Relaxed structures: GaAl5N6

In GaAl5N6, one N atom in 18 (site 2 of 6) was replaced by C or O. All runs used one cell of 36 atoms, in which the atoms and the lattice relaxed.

C substituting for N (site 2 of 6) in GaAl5N6 (Cm), 1 in 18, spin-polarized, relaxed in PBE:
36
Lattice="-7.4589 0 0.029 1.4366 -4.7459 5.5529 1.4366 4.7459 5.5529" pbc="T T T"
Al -4.386 0 0.623
Al -1.354 0 1.227
N -3.088 0 2.045
Ga -6.413 -1.588 2.488
Ga -6.413 1.588 2.488
N -0.082 0 2.654
Al -3.331 -1.578 3.106
Al -3.331 1.578 3.106
N -5.056 -1.583 3.944
N -5.056 1.583 3.944
Al -0.967 -3.17 4.328
Al -0.984 0 4.329
Al -0.967 3.17 4.328
N -2.013 -1.598 4.496
N -2.013 1.598 4.496
Al -5.399 0 4.944
Al -5.351 -3.169 4.974
Al -5.351 3.169 4.974
N 0.358 -3.167 5.726
N 0.338 0 5.728
N 0.358 3.167 5.726
Al -2.938 -1.633 6.159
Al -2.938 1.633 6.159
N -4.012 -3.194 6.333
N -4.012 3.194 6.333
C -3.961 0 6.399
Al 0.078 -1.589 6.778
Al 0.078 1.589 6.778
N -1.648 -1.597 7.597
N -1.648 1.597 7.597
Ga -5.008 0 8.046
N 1.332 -1.594 8.211
N 1.332 1.594 8.211
Al -1.917 0 8.632
N -3.625 0 9.496
N -0.597 0 10.054

O substituting for N (site 2 of 6) in GaAl5N6 (Cm), 1 in 18, relaxed in PBE:
36
Lattice="-7.4377 0 0.0186 1.4401 -4.7155 5.6117 1.4401 4.7155 5.6117" pbc="T T T"
Al -4.399 0 0.63
Al -1.352 0 1.251
N -3.096 0 2.06
Ga -6.389 -1.603 2.522
Ga -6.389 1.603 2.522
N -0.073 0 2.678
Al -3.325 -1.581 3.126
Al -3.325 1.581 3.126
N -5.045 -1.593 3.966
N -5.045 1.593 3.966
Al -0.96 -3.149 4.392
Al -0.95 0 4.364
Al -0.96 3.149 4.392
N -2.011 -1.581 4.542
N -2.011 1.581 4.542
Al -5.351 0 4.929
Al -5.334 -3.135 5.052
Al -5.334 3.135 5.052
N 0.352 -3.138 5.802
N 0.383 0 5.775
N 0.352 3.138 5.802
O -3.859 0 6.032
Al -2.911 -1.586 6.216
Al -2.911 1.586 6.216
N -4 -3.115 6.413
N -4 3.115 6.413
Al 0.088 -1.561 6.859
Al 0.088 1.561 6.859
N -1.661 -1.55 7.659
N -1.661 1.55 7.659
Ga -4.929 0 8.21
N 1.314 -1.575 8.31
N 1.314 1.575 8.31
Al -1.908 0 8.765
N -3.576 0 9.692
N -0.592 0 10.182
